Ga4S4SeTe (C2/m)

The starting structure is that of Bi2O2Se (I4/mmm), with O replaced by S and half of the Se replaced by Te and Bi replaced by Ga in one ordered arrangement.

Method
PBEsol: plane-wave DFT (GPAW), gave the structure

Computing times, on virtual CPUs of a shared Intel Xeon server
Method | k-points | One run
PBEsol (GPAW) | 9×9×4 | 2.6 min on 4 CPUs
r2SCAN (VASP) | 9×9×4 | not given
HSE06 (VASP) | 5×5×2 | not given
One run is the wall time to compute the 10-atom cell from scratch, at fixed geometry with those k-points, plus any analysis of its bands, orbitals and charges, which differs between methods.

A machine-learned potential finds that this structure, once disturbed, distorts and gains at least 23 meV per atom. The formation energy's elemental references include the S8 molecule. Optical values are for the mean permittivity over polarisations, from direct transitions, broadened by 0.1 eV or more, and lack excitons, local fields and phonons. They have a k-mesh of their own (12×12×6), which can leave them a few per cent off. Free electrons have Gaussian fillings of 0.2 eV here, and an assumed damping of 0.1 eV. In tests on known metals, the reflectance of orange or red light was typically 5 points off, but up to 30 in coloured ones such as copper and gold. In tests on known crystals, the index and extinction at 193 nm were typically 0.1 off, and at times 0.6. The density of states is a broadened average over interpolated bands, and can be 20% or more from the value at the Fermi level itself.

Structure
data_Ga4S4SeTe
_symmetry_space_group_name_H-M 'C2/m'
_symmetry_Int_Tables_number 12
_cell_length_a 10.19
_cell_length_b 4.23
_cell_length_c 10.209
_cell_angle_alpha 90
_cell_angle_beta 119.44
_cell_angle_gamma 90
loop_
_atom_site_label
_atom_site_fract_x
_atom_site_fract_y
_atom_site_fract_z
S1 0.3967 0 0.0992
S2 0.1013 0 0.3978
Ga1 0.1698 0 0.8264
Ga2 0.6702 0 0.3031
Se1 0 0 0
Te1 0 0.5 0.5

Properties
Property | PBEsol
Formation energy (eV/atom) | −0.185
Volume per atom (Å³) | 19.16
Reflectance at 589 nm (%) | 55.9
Refractive index at 589 nm | 3.21
Extinction coefficient at 193 nm | 2.27
Density of states at E_F (states/eV per atom) | 0.43

It has no band gap in PBEsol. LDA in the program VASP has no result, as its relaxation didn't settle in 14 steps. mBEEF in the program VASP has no result, as its relaxation didn't settle in 14 steps.